Relaxed structures: Ba2Si3Ge

The Si and Ge atoms of Ba2Si3Ge were arranged in different patterns on the sites that they share. All patterns used one cell of 12 atoms with 8 of these sites, and the atoms and the lattice relaxed.

Ba2Si3Ge (C2), relaxed in PBEsol (VASP):
{"group": "C2", "cell": {"a": 6.558, "b": 14.218, "c": 4.567, "beta": 134.12}, "sites": [["Ba", "2a", 0, 0.0009, 0], ["Ba", "2b", 0, 0.2491, 0.5], ["Ge", "2a", 0, 0.4166, 0], ["Si", "2a", 0, 0.5855, 0], ["Si", "2b", 0, 0.6669, 0.5], ["Si", "2b", 0, 0.8311, 0.5]]}
